Relaxed structures: Cu2HgGeS2Te2

Biaxial strain was applied to Cu2HgGeS2Te2 in the (010) plane. Positive strain is tensile. Indices refer to the conventional cell of the ordered crystal (Fmm2). The atoms and the rest of the lattice relaxed, so that the only stress is the imposed one.

Cu2HgGeS2Te2 (Fmm2), relaxed in PBEsol+D3(BJ) (VASP):
{"group": "Fmm2", "cell": {"a": 8.089, "b": 8.155, "c": 11.045}, "sites": [["Cu", "8b", 0.25, 0.25, 0.003], ["Ge", "4a", 0, 0, 0.7149], ["Hg", "4a", 0, 0, 0.2152], ["S", "8d", 0.2257, 0, 0.5903], ["Te", "8c", 0, 0.2361, 0.8675]]}

Cu2HgGeS2Te2 (Fmm2), relaxed in r2SCAN-L (VASP):
{"group": "Fmm2", "cell": {"a": 8.351, "b": 8.376, "c": 11.205}, "sites": [["Cu", "8b", 0.25, 0.25, 0.0015], ["Ge", "4a", 0, 0, 0.7123], ["Hg", "4a", 0, 0, 0.2207], ["S", "8d", 0.2218, 0, 0.5911], ["Te", "8c", 0, 0.2313, 0.8668]]}

Cu2HgGeS2Te2 (Fmm2), relaxed in r2SCAN+SOC (our DFT code):
{"group": "Fmm2", "cell": {"a": 8.252, "b": 8.316, "c": 11.239}, "sites": [["Cu", "8b", 0.25, 0.25, 0.0019], ["Ge", "4a", 0, 0, 0.7127], ["Hg", "4a", 0, 0, 0.2208], ["S", "8d", 0.2242, 0, 0.5919], ["Te", "8c", 0, 0.2333, 0.8654]]}

Cu2HgGeS2Te2 (Fmm2), -1.6% biaxial strain in the (010) plane, relaxed in r2SCAN (our DFT code):
{"group": "Fmm2", "cell": {"a": 8.152, "b": 8.425, "c": 11.024}, "sites": [["Cu", "8b", 0.25, 0.25, 0.0036], ["Ge", "4a", 0, 0, 0.713], ["Hg", "4a", 0, 0, 0.2221], ["S", "8d", 0.224, 0, 0.5899], ["Te", "8c", 0, 0.2323, 0.8649]]}

Cu2HgGeS2Te2 (Fmm2), -1.6% biaxial strain in the (010) plane, relaxed in PBEsol (our DFT code):
{"group": "Fmm2", "cell": {"a": 8.059, "b": 8.317, "c": 11.008}, "sites": [["Cu", "8b", 0.25, 0.25, 0.0044], ["Ge", "4a", 0, 0, 0.715], ["Hg", "4a", 0, 0, 0.2175], ["S", "8d", 0.2265, 0, 0.5889], ["Te", "8c", 0, 0.2357, 0.8664]]}

Cu2HgGeS2Te2 (Fmm2), -1.6% biaxial strain in the (010) plane, relaxed in r2SCAN+SOC (our DFT code):
{"group": "Fmm2", "cell": {"a": 8.12, "b": 8.409, "c": 11.059}, "sites": [["Cu", "8b", 0.25, 0.25, 0.0039], ["Ge", "4a", 0, 0, 0.7133], ["Hg", "4a", 0, 0, 0.2215], ["S", "8d", 0.225, 0, 0.5901], ["Te", "8c", 0, 0.2334, 0.8644]]}

Cu2HgGeS2Te2 (Fmm2), -1.6% biaxial strain in the (010) plane, relaxed in HSE06 (our DFT code):
{"group": "Fmm2", "cell": {"a": 8.13, "b": 8.481, "c": 11.089}, "sites": [["Cu", "8b", 0.25, 0.25, 0.4966], ["Ge", "4a", 0, 0, 0.2869], ["Hg", "4a", 0, 0, 0.776], ["S", "8d", 0.2234, 0, 0.4078], ["Te", "8c", 0, 0.2315, 0.1383]]}

Cu2HgGeS2Te2 (Fmm2), -0.8% biaxial strain in the (010) plane, relaxed in r2SCAN (our DFT code):
{"group": "Fmm2", "cell": {"a": 8.219, "b": 8.376, "c": 11.113}, "sites": [["Cu", "8b", 0.25, 0.25, 0.0025], ["Ge", "4a", 0, 0, 0.713], ["Hg", "4a", 0, 0, 0.2211], ["S", "8d", 0.2233, 0, 0.5909], ["Te", "8c", 0, 0.2325, 0.8654]]}

Cu2HgGeS2Te2 (Fmm2), -0.8% biaxial strain in the (010) plane, relaxed in PBEsol (our DFT code):
{"group": "Fmm2", "cell": {"a": 8.125, "b": 8.267, "c": 11.098}, "sites": [["Cu", "8b", 0.25, 0.25, 0.0032], ["Ge", "4a", 0, 0, 0.7148], ["Hg", "4a", 0, 0, 0.2169], ["S", "8d", 0.2262, 0, 0.5898], ["Te", "8c", 0, 0.2358, 0.867]]}

Cu2HgGeS2Te2 (Fmm2), -0.8% biaxial strain in the (010) plane, relaxed in r2SCAN+SOC (our DFT code):
{"group": "Fmm2", "cell": {"a": 8.186, "b": 8.361, "c": 11.149}, "sites": [["Cu", "8b", 0.25, 0.25, 0.4971], ["Ge", "4a", 0, 0, 0.287], ["Hg", "4a", 0, 0, 0.779], ["S", "8d", 0.2245, 0, 0.409], ["Te", "8c", 0, 0.2334, 0.1351]]}

Cu2HgGeS2Te2 (Fmm2), -0.8% biaxial strain in the (010) plane, relaxed in HSE06 (our DFT code):
{"group": "Fmm2", "cell": {"a": 8.196, "b": 8.438, "c": 11.179}, "sites": [["Cu", "8b", 0.25, 0.25, 0.0023], ["Ge", "4a", 0, 0, 0.7123], ["Hg", "4a", 0, 0, 0.2245], ["S", "8d", 0.2233, 0, 0.5931], ["Te", "8c", 0, 0.2309, 0.862]]}

Cu2HgGeS2Te2 (Fmm2), +0.8% biaxial strain in the (010) plane, relaxed in r2SCAN (our DFT code):
{"group": "Fmm2", "cell": {"a": 8.29, "b": 8.351, "c": 11.292}, "sites": [["Cu", "8b", 0.25, 0.25, 0.4994], ["Ge", "4a", 0, 0, 0.2879], ["Hg", "4a", 0, 0, 0.779], ["S", "8c", 0, 0.2226, 0.4076], ["Te", "8d", 0.2321, 0, 0.1337]]}

Cu2HgGeS2Te2 (Fmm2), +0.8% biaxial strain in the (010) plane, relaxed in PBEsol (our DFT code):
{"group": "Fmm2", "cell": {"a": 8.174, "b": 8.256, "c": 11.277}, "sites": [["Cu", "8b", 0.25, 0.25, 0.4988], ["Ge", "4a", 0, 0, 0.2859], ["Hg", "4a", 0, 0, 0.7839], ["S", "8c", 0, 0.226, 0.4085], ["Te", "8d", 0.2357, 0, 0.1319]]}

Cu2HgGeS2Te2 (Fmm2), +0.8% biaxial strain in the (010) plane, relaxed in r2SCAN+SOC (our DFT code):
{"group": "Fmm2", "cell": {"a": 8.273, "b": 8.318, "c": 11.329}, "sites": [["Cu", "8b", 0.25, 0.25, 0.499], ["Ge", "4a", 0, 0, 0.2876], ["Hg", "4a", 0, 0, 0.7796], ["S", "8c", 0, 0.2238, 0.4074], ["Te", "8d", 0.2332, 0, 0.1342]]}

Cu2HgGeS2Te2 (Fmm2), +0.8% biaxial strain in the (010) plane, relaxed in HSE06 (our DFT code):
{"group": "Fmm2", "cell": {"a": 8.328, "b": 8.36, "c": 11.359}, "sites": [["Cu", "8b", 0.25, 0.25, 0.0004], ["Ge", "4a", 0, 0, 0.7113], ["Hg", "4a", 0, 0, 0.2252], ["S", "8d", 0.222, 0, 0.5947], ["Te", "8c", 0, 0.2302, 0.8625]]}

Cu2HgGeS2Te2 (Fmm2), +1.6% biaxial strain in the (010) plane, relaxed in r2SCAN (our DFT code):
{"group": "Fmm2", "cell": {"a": 8.249, "b": 8.417, "c": 11.382}, "sites": [["Cu", "8b", 0.25, 0.25, 0.4998], ["Ge", "4a", 0, 0, 0.7118], ["Hg", "4a", 0, 0, 0.2207], ["S", "8c", 0, 0.2221, 0.5931], ["Te", "8d", 0.232, 0, 0.8666]]}

Cu2HgGeS2Te2 (Fmm2), +1.6% biaxial strain in the (010) plane, relaxed in PBEsol (our DFT code):
{"group": "Fmm2", "cell": {"a": 8.129, "b": 8.321, "c": 11.366}, "sites": [["Cu", "8b", 0.25, 0.25, 0.4998], ["Ge", "4a", 0, 0, 0.2862], ["Hg", "4a", 0, 0, 0.7842], ["S", "8c", 0, 0.2258, 0.4077], ["Te", "8d", 0.2356, 0, 0.1314]]}

Cu2HgGeS2Te2 (Fmm2), +1.6% biaxial strain in the (010) plane, relaxed in PBEsol+D3(BJ) (VASP):
{"group": "Fmm2", "cell": {"a": 8.057, "b": 8.217, "c": 11.223}, "sites": [["Cu", "8b", 0.25, 0.25, 0.4993], ["Ge", "4a", 0, 0, 0.2855], ["Hg", "4a", 0, 0, 0.786], ["S", "8c", 0, 0.2255, 0.4078], ["Te", "8d", 0.2363, 0, 0.1314]]}

Cu2HgGeS2Te2 (Fmm2), +1.6% biaxial strain in the (010) plane, relaxed in r2SCAN-L (VASP):
{"group": "Fmm2", "cell": {"a": 8.281, "b": 8.485, "c": 11.384}, "sites": [["Cu", "8b", 0.25, 0.25, 0.5], ["Ge", "4a", 0, 0, 0.288], ["Hg", "4a", 0, 0, 0.7808], ["S", "8c", 0, 0.2207, 0.4074], ["Te", "8d", 0.2315, 0, 0.1324]]}

Cu2HgGeS2Te2 (Fmm2), +1.6% biaxial strain in the (010) plane, relaxed in r2SCAN+SOC (our DFT code):
{"group": "Fmm2", "cell": {"a": 8.232, "b": 8.384, "c": 11.419}, "sites": [["Cu", "8b", 0.25, 0.25, 0.4998], ["Ge", "4a", 0, 0, 0.2879], ["Hg", "4a", 0, 0, 0.7798], ["S", "8c", 0, 0.2233, 0.4067], ["Te", "8d", 0.2331, 0, 0.1338]]}

Cu2HgGeS2Te2 (Fmm2), +1.6% biaxial strain in the (010) plane, relaxed in HSE06 (our DFT code):
{"group": "Fmm2", "cell": {"a": 8.325, "b": 8.395, "c": 11.449}, "sites": [["Cu", "8b", 0.25, 0.25, 0.0004], ["Ge", "4a", 0, 0, 0.2892], ["Hg", "4a", 0, 0, 0.7744], ["S", "8c", 0, 0.2212, 0.4046], ["Te", "8d", 0.2298, 0, 0.1373]]}

Cu2HgGeS2Te2 (Fmm2), +1.6% biaxial strain in the (010) plane, other dimensions held, relaxed in r2SCAN (our DFT code):
{"group": "Fmm2", "cell": {"a": 8.332, "b": 8.417, "c": 11.382}, "sites": [["Cu", "8b", 0.25, 0.25, 0.0001], ["Ge", "4a", 0, 0, 0.7112], ["Hg", "4a", 0, 0, 0.2231], ["S", "8c", 0, 0.2221, 0.5926], ["Te", "8d", 0.2312, 0, 0.866]]}

Cu2HgGeS2Te2 (Fmm2), +1.6% biaxial strain in the (010) plane, other dimensions held, relaxed in PBEsol (our DFT code):
{"group": "Fmm2", "cell": {"a": 8.22, "b": 8.321, "c": 11.366}, "sites": [["Cu", "8b", 0.25, 0.25, 0.4993], ["Ge", "4a", 0, 0, 0.2865], ["Hg", "4a", 0, 0, 0.7823], ["S", "8c", 0, 0.2257, 0.4083], ["Te", "8d", 0.2349, 0, 0.1321]]}

Cu2HgGeS2Te2 (Fmm2), +1.6% biaxial strain in the (010) plane, other dimensions held, relaxed in r2SCAN+SOC (our DFT code):
{"group": "Fmm2", "cell": {"a": 8.316, "b": 8.384, "c": 11.419}, "sites": [["Cu", "8b", 0.25, 0.25, 0.4994], ["Ge", "4a", 0, 0, 0.2885], ["Hg", "4a", 0, 0, 0.7777], ["S", "8c", 0, 0.2233, 0.4072], ["Te", "8d", 0.2323, 0, 0.1344]]}

Cu2HgGeS2Te2 (Fmm2), +1.6% biaxial strain in the (010) plane, other dimensions held, relaxed in HSE06 (our DFT code):
{"group": "Fmm2", "cell": {"a": 8.395, "b": 8.397, "c": 11.449}, "sites": [["Cu", "8b", 0.25, 0.25, 0.4999], ["Ge", "4a", 0, 0, 0.7103], ["Hg", "4a", 0, 0, 0.2274], ["S", "8d", 0.2212, 0, 0.595], ["Te", "8c", 0, 0.2292, 0.8621]]}
